Relaxed structures: NbAgCo3Ni

Biaxial strain was applied to NbAgCo3Ni in the (0001) plane. Positive strain is tensile. Indices refer to the conventional cell of the ordered crystal (R3m). On the cubic axes of the simpler crystal in which Ni and Co aren't told apart, (0001) is of the type {111}. The atoms and the rest of the lattice relaxed, so that the only stress is the imposed one.

NbAgCo3Ni (R3m), -0.75% biaxial strain in the (0001) plane, spin-polarized, relaxed in r2SCAN:
{"group": "R3m", "cell": {"a": 4.665, "c": 12.059}, "sites": [["Ag", "3a", 0, 0, 0.2507], ["Co", "9b", 0.1679, 0.3358, 0.4574], ["Nb", "3a", 0, 0, 0.0045], ["Ni", "3a", 0, 0, 0.6227]]}

NbAgCo3Ni (R3m), -0.75% biaxial strain in the (0001) plane, spin-polarized, relaxed in PBEsol:
{"group": "R3m", "cell": {"a": 4.637, "c": 11.701}, "sites": [["Ag", "3a", 0, 0, 0.7499], ["Co", "9b", 0.1668, 0.3335, 0.209], ["Nb", "3a", 0, 0, 0.9972], ["Ni", "3a", 0, 0, 0.3759]]}

NbAgCo3Ni (R3m), +0.75% biaxial strain in the (0001) plane, spin-polarized, relaxed in r2SCAN:
{"group": "R3m", "cell": {"a": 4.736, "c": 11.934}, "sites": [["Ag", "3a", 0, 0, 0.2512], ["Co", "9b", 0.1681, 0.3363, 0.4574], ["Nb", "3a", 0, 0, 0.0041], ["Ni", "3a", 0, 0, 0.6225]]}

NbAgCo3Ni (R3m), +0.75% biaxial strain in the (0001) plane, spin-polarized, relaxed in PBEsol:
{"group": "R3m", "cell": {"a": 4.707, "c": 11.562}, "sites": [["Ag", "3a", 0, 0, 0.2504], ["Co", "9b", 0.1667, 0.3333, 0.4579], ["Nb", "3a", 0, 0, 0.0019], ["Ni", "3a", 0, 0, 0.6242]]}

NbAgCo3Ni (R3m), +1.5% biaxial strain in the (0001) plane, spin-polarized, relaxed in r2SCAN:
{"group": "R3m", "cell": {"a": 4.771, "c": 11.875}, "sites": [["Ag", "3a", 0, 0, 0.7486], ["Co", "9b", 0.0033, 0.5016, 0.8759], ["Nb", "3a", 0, 0, 0.9961], ["Ni", "3a", 0, 0, 0.3776]]}

NbAgCo3Ni (R3m), +1.5% biaxial strain in the (0001) plane, spin-polarized, relaxed in PBEsol:
{"group": "R3m", "cell": {"a": 4.742, "c": 11.496}, "sites": [["Ag", "3a", 0, 0, 0.7495], ["Co", "9b", 0.0001, 0.5001, 0.8754], ["Nb", "3a", 0, 0, 0.9986], ["Ni", "3a", 0, 0, 0.3758]]}

NbAgCo3Ni (R3m), +1.5% biaxial strain in the (0001) plane, spin-polarized, relaxed in HSE06 (doubtful: the cells may be in different spin or electronic states, so their differences needn't come from the stated change):
{"group": "R3m", "cell": {"a": 4.823, "c": 12.058}, "sites": [["Ag", "3a", 0, 0, 0.2518], ["Co", "9b", 0.1689, 0.3378, 0.4582], ["Nb", "3a", 0, 0, 0.999], ["Ni", "3a", 0, 0, 0.6247]]}

NbAgCo3Ni (R3m), +1.5% biaxial strain in the (0001) plane, other dimensions held, spin-polarized, relaxed in r2SCAN:
{"group": "R3m", "cell": {"a": 4.771, "c": 11.995}, "sites": [["Ag", "3a", 0, 0, 0.7487], ["Co", "9b", 0.0032, 0.5016, 0.876], ["Nb", "3a", 0, 0, 0.9957], ["Ni", "3a", 0, 0, 0.3776]]}

NbAgCo3Ni (R3m), +1.5% biaxial strain in the (0001) plane, other dimensions held, spin-polarized, relaxed in PBEsol:
{"group": "R3m", "cell": {"a": 4.742, "c": 11.631}, "sites": [["Ag", "3a", 0, 0, 0.7495], ["Co", "9b", 0.0003, 0.5001, 0.8755], ["Nb", "3a", 0, 0, 0.9981], ["Ni", "3a", 0, 0, 0.3759]]}
